Relaxed structures: HfZrO4

Films of HfZrO4 with (010) faces were cut to different thicknesses. Each has the bulk's composition, and bare surfaces. Indices refer to the conventional cell of the ordered crystal (Pc). The in-plane lattice was held at the bulk's, and all atoms relaxed.

The (010) surface of HfZrO4 (Pc), 5.0 Å film, relaxed in PBEsol (VASP):
12
Lattice="5.2306 -0.0004 0 -0.0166 5.0475 0 0 0 17.3493" pbc="T T F"
O 4.377 2.062 6.582
O 3.483 4.562 6.582
Zr 2.988 1.117 7.571
Hf 4.843 3.64 7.651
O 1.358 2.46 8.247
O 1.196 4.966 8.247
O 3.973 2.459 9.102
O 3.812 4.966 9.102
Hf 2.228 3.64 9.699
Zr 0.373 1.117 9.778
O 1.762 2.062 10.768
O 0.868 4.562 10.767
